Relaxed structures: Mg3AgIn12

The amount of Ga in Mg3AgIn12 was varied, by putting it in place of one In atom (site 2 of 5) in cells of 32 and 16 atoms. In each cell the atoms and the lattice relaxed.

Mg3AgIn12 (P4/mmm), relaxed in HISS:
{"group": "P4/mmm", "cell": {"a": 4.586, "c": 18.315}, "sites": [["Ag", "1b", 0, 0, 0.5], ["In", "1c", 0.5, 0.5, 0], ["In", "1d", 0.5, 0.5, 0.5], ["In", "2h", 0.5, 0.5, 0.2517], ["In", "4i", 0, 0.5, 0.1264], ["In", "4i", 0, 0.5, 0.3787], ["Mg", "1a", 0, 0, 0], ["Mg", "2g", 0, 0, 0.2519]]}

Mg3AgIn12 (P4/mmm), relaxed in HSE06:
{"group": "P4/mmm", "cell": {"a": 4.606, "c": 18.393}, "sites": [["Ag", "1b", 0, 0, 0.5], ["In", "1c", 0.5, 0.5, 0], ["In", "1d", 0.5, 0.5, 0.5], ["In", "2h", 0.5, 0.5, 0.2518], ["In", "4i", 0, 0.5, 0.1263], ["In", "4i", 0, 0.5, 0.3788], ["Mg", "1a", 0, 0, 0], ["Mg", "2g", 0, 0, 0.2519]]}

Ga substituting for In (site 2 of 5) in Mg3AgIn12 (P4/mmm), 4.17% Ga, relaxed in r2SCAN:
{"group": "I4/mmm", "cell": {"a": 6.474, "c": 36.301}, "sites": [["Ag", "4c", 0, 0.5, 0], ["Ga", "2b", 0, 0, 0.5], ["In", "2a", 0, 0, 0], ["In", "4e", 0, 0, 0.1215], ["In", "4e", 0, 0, 0.2509], ["In", "4e", 0, 0, 0.3758], ["In", "16m", 0.2453, 0.2453, 0.4414], ["In", "16m", 0.2481, 0.2481, 0.1865], ["Mg", "4d", 0, 0.5, 0.25], ["Mg", "8g", 0, 0.5, 0.123]]}

Ga substituting for In (site 2 of 5) in Mg3AgIn12 (P4/mmm), 4.17% Ga, relaxed in PBEsol:
{"group": "I4/mmm", "cell": {"a": 6.436, "c": 36.03}, "sites": [["Ag", "4c", 0, 0.5, 0], ["Ga", "2b", 0, 0, 0.5], ["In", "2a", 0, 0, 0], ["In", "4e", 0, 0, 0.1211], ["In", "4e", 0, 0, 0.2508], ["In", "4e", 0, 0, 0.3764], ["In", "16m", 0.2453, 0.2453, 0.442], ["In", "16m", 0.2484, 0.2484, 0.1863], ["Mg", "4d", 0, 0.5, 0.25], ["Mg", "8g", 0, 0.5, 0.1226]]}

Ga substituting for In (site 2 of 5) in Mg3AgIn12 (P4/mmm), 4.17% Ga, relaxed in HSE06:
{"group": "I4/mmm", "cell": {"a": 6.514, "c": 36.495}, "sites": [["Ag", "4c", 0, 0.5, 0], ["Ga", "2b", 0, 0, 0.5], ["In", "2a", 0, 0, 0], ["In", "4e", 0, 0, 0.1216], ["In", "4e", 0, 0, 0.2509], ["In", "4e", 0, 0, 0.3757], ["In", "16m", 0.2455, 0.2455, 0.4412], ["In", "16m", 0.2482, 0.2482, 0.1866], ["Mg", "4d", 0, 0.5, 0.25], ["Mg", "8g", 0, 0.5, 0.123]]}

Ga substituting for In (site 2 of 5) in Mg3AgIn12 (P4/mmm), 8.33% Ga, relaxed in r2SCAN:
{"group": "P4/mmm", "cell": {"a": 4.574, "c": 17.992}, "sites": [["Ag", "1b", 0, 0, 0.5], ["Ga", "1d", 0.5, 0.5, 0.5], ["In", "1c", 0.5, 0.5, 0], ["In", "2h", 0.5, 0.5, 0.2566], ["In", "4i", 0, 0.5, 0.1283], ["In", "4i", 0, 0.5, 0.3866], ["Mg", "1a", 0, 0, 0], ["Mg", "2g", 0, 0, 0.2555]]}

Ga substituting for In (site 2 of 5) in Mg3AgIn12 (P4/mmm), 8.33% Ga, relaxed in PBEsol:
{"group": "P4/mmm", "cell": {"a": 4.547, "c": 17.877}, "sites": [["Ag", "1b", 0, 0, 0.5], ["Ga", "1d", 0.5, 0.5, 0.5], ["In", "1c", 0.5, 0.5, 0], ["In", "2h", 0.5, 0.5, 0.2572], ["In", "4i", 0, 0.5, 0.1287], ["In", "4i", 0, 0.5, 0.3877], ["Mg", "1a", 0, 0, 0], ["Mg", "2g", 0, 0, 0.256]]}

Ga substituting for In (site 2 of 5) in Mg3AgIn12 (P4/mmm), 8.33% Ga, relaxed in HISS:
{"group": "P4/mmm", "cell": {"a": 4.581, "c": 18.022}, "sites": [["Ag", "1b", 0, 0, 0.5], ["Ga", "1d", 0.5, 0.5, 0.5], ["In", "1c", 0.5, 0.5, 0], ["In", "2h", 0.5, 0.5, 0.2565], ["In", "4i", 0, 0.5, 0.1283], ["In", "4i", 0, 0.5, 0.3859], ["Mg", "1a", 0, 0, 0], ["Mg", "2g", 0, 0, 0.2552]]}

Ga substituting for In (site 2 of 5) in Mg3AgIn12 (P4/mmm), 8.33% Ga, relaxed in HSE06:
{"group": "P4/mmm", "cell": {"a": 4.601, "c": 18.104}, "sites": [["Ag", "1b", 0, 0, 0.5], ["Ga", "1d", 0.5, 0.5, 0.5], ["In", "1c", 0.5, 0.5, 0], ["In", "2h", 0.5, 0.5, 0.2565], ["In", "4i", 0, 0.5, 0.1283], ["In", "4i", 0, 0.5, 0.3861], ["Mg", "1a", 0, 0, 0], ["Mg", "2g", 0, 0, 0.2552]]}
